Relaxed structures: CaNiN

The amount of Pd in CaNiN was varied, by putting it in place of one Ni atom in cells of 24 and 12 atoms. In each cell the atoms and the lattice relaxed.

CaNiN (P42/mmc), relaxed in r2SCAN+rVV10:
{"group": "P4_2/mmc", "cell": {"a": 3.521, "c": 6.981}, "sites": [["Ca", "2e", 0, 0, 0.25], ["N", "2c", 0, 0.5, 0], ["Ni", "2b", 0.5, 0.5, 0]]}

CaNiN (P42/mmc), relaxed in HISS:
{"group": "P4_2/mmc", "cell": {"a": 3.519, "c": 7.03}, "sites": [["Ca", "2e", 0, 0, 0.25], ["N", "2c", 0, 0.5, 0], ["Ni", "2b", 0.5, 0.5, 0]]}

Pd substituting for Ni in CaNiN (P42/mmc), 12.5% Pd, relaxed in r2SCAN:
{"group": "Immm", "cell": {"a": 7.042, "b": 7.233, "c": 13.985}, "sites": [["Ca", "16o", 0.2483, 0.2517, 0.3747], ["N", "4g", 0, 0.2357, 0], ["N", "4h", 0, 0.2502, 0.5], ["N", "8m", 0.2499, 0, 0.2507], ["Ni", "2a", 0, 0, 0], ["Ni", "2b", 0, 0.5, 0.5], ["Ni", "2c", 0, 0, 0.5], ["Ni", "4i", 0, 0, 0.2508], ["Ni", "4j", 0, 0.5, 0.2492], ["Pd", "2d", 0, 0.5, 0]]}

Pd substituting for Ni in CaNiN (P42/mmc), 12.5% Pd, relaxed in PBEsol:
{"group": "Immm", "cell": {"a": 7.014, "b": 7.189, "c": 13.851}, "sites": [["Ca", "16o", 0.2482, 0.2519, 0.1255], ["N", "4g", 0, 0.2502, 0], ["N", "4h", 0, 0.2367, 0.5], ["N", "8m", 0.2499, 0, 0.2492], ["Ni", "2a", 0, 0, 0], ["Ni", "2c", 0, 0, 0.5], ["Ni", "2d", 0, 0.5, 0], ["Ni", "4i", 0, 0, 0.2492], ["Ni", "4j", 0, 0.5, 0.2511], ["Pd", "2b", 0, 0.5, 0.5]]}

Pd substituting for Ni in CaNiN (P42/mmc), 12.5% Pd, relaxed in r2SCAN+rVV10:
{"group": "Immm", "cell": {"a": 7.029, "b": 7.216, "c": 13.894}, "sites": [["Ca", "16o", 0.2483, 0.2517, 0.1255], ["N", "4g", 0, 0.2502, 0], ["N", "4h", 0, 0.2358, 0.5], ["N", "8m", 0.2499, 0, 0.2493], ["Ni", "2a", 0, 0, 0], ["Ni", "2c", 0, 0, 0.5], ["Ni", "2d", 0, 0.5, 0], ["Ni", "4i", 0, 0, 0.2492], ["Ni", "4j", 0, 0.5, 0.2509], ["Pd", "2b", 0, 0.5, 0.5]]}

Pd substituting for Ni in CaNiN (P42/mmc), 12.5% Pd, relaxed in HSE06:
{"group": "Immm", "cell": {"a": 7.032, "b": 7.232, "c": 14.047}, "sites": [["Ca", "16o", 0.2474, 0.2515, 0.1249], ["N", "4g", 0, 0.2502, 0], ["N", "4h", 0, 0.2361, 0.5], ["N", "8m", 0.2499, 0, 0.2495], ["Ni", "2a", 0, 0, 0], ["Ni", "2c", 0, 0, 0.5], ["Ni", "2d", 0, 0.5, 0], ["Ni", "4i", 0, 0, 0.2498], ["Ni", "4j", 0, 0.5, 0.251], ["Pd", "2b", 0, 0.5, 0.5]]}

Pd substituting for Ni in CaNiN (P42/mmc), 12.5% Pd, relaxed in HISS:
{"group": "Immm", "cell": {"a": 6.96, "b": 7.318, "c": 14.049}, "sites": [["Ca", "16o", 0.2485, 0.2495, 0.1247], ["N", "4g", 0, 0.2531, 0], ["N", "4h", 0, 0.2322, 0.5], ["N", "8m", 0.2499, 0, 0.2507], ["Ni", "2a", 0, 0, 0], ["Ni", "2c", 0, 0, 0.5], ["Ni", "2d", 0, 0.5, 0], ["Ni", "4i", 0, 0, 0.2505], ["Ni", "4j", 0, 0.5, 0.2497], ["Pd", "2b", 0, 0.5, 0.5]]}

Pd substituting for Ni in CaNiN (P42/mmc), 25% Pd, relaxed in r2SCAN:
{"group": "Fmmm", "cell": {"a": 7.034, "b": 7.385, "c": 13.942}, "sites": [["Ca", "16j", 0.25, 0.25, 0.1257], ["N", "8d", 0.25, 0, 0.25], ["N", "8h", 0, 0.2351, 0], ["Ni", "4a", 0, 0, 0], ["Ni", "8i", 0, 0, 0.2508], ["Pd", "4b", 0, 0, 0.5]]}

Pd substituting for Ni in CaNiN (P42/mmc), 25% Pd, relaxed in PBEsol:
{"group": "Fmmm", "cell": {"a": 7.006, "b": 7.33, "c": 13.819}, "sites": [["Ca", "16j", 0.25, 0.25, 0.1259], ["N", "8d", 0.25, 0, 0.25], ["N", "8h", 0, 0.2364, 0], ["Ni", "4a", 0, 0, 0], ["Ni", "8i", 0, 0, 0.2509], ["Pd", "4b", 0, 0, 0.5]]}

Pd substituting for Ni in CaNiN (P42/mmc), 25% Pd, relaxed in r2SCAN+rVV10:
{"group": "Fmmm", "cell": {"a": 7.015, "b": 7.369, "c": 13.862}, "sites": [["Ca", "16j", 0.25, 0.25, 0.1258], ["N", "8d", 0.25, 0, 0.25], ["N", "8h", 0, 0.2352, 0], ["Ni", "4a", 0, 0, 0], ["Ni", "8i", 0, 0, 0.2508], ["Pd", "4b", 0, 0, 0.5]]}

Pd substituting for Ni in CaNiN (P42/mmc), 25% Pd, relaxed in HSE06:
{"group": "Fmmm", "cell": {"a": 7.037, "b": 7.361, "c": 14.024}, "sites": [["Ca", "16j", 0.25, 0.25, 0.1257], ["N", "8d", 0.25, 0, 0.25], ["N", "8h", 0, 0.2357, 0], ["Ni", "4a", 0, 0, 0], ["Ni", "8i", 0, 0, 0.2506], ["Pd", "4b", 0, 0, 0.5]]}

Pd substituting for Ni in CaNiN (P42/mmc), 25% Pd, relaxed in HISS:
{"group": "Fmmm", "cell": {"a": 7.023, "b": 7.355, "c": 13.968}, "sites": [["Ca", "16j", 0.25, 0.25, 0.1256], ["N", "8d", 0.25, 0, 0.25], ["N", "8h", 0, 0.2353, 0], ["Ni", "4a", 0, 0, 0], ["Ni", "8i", 0, 0, 0.2507], ["Pd", "4b", 0, 0, 0.5]]}
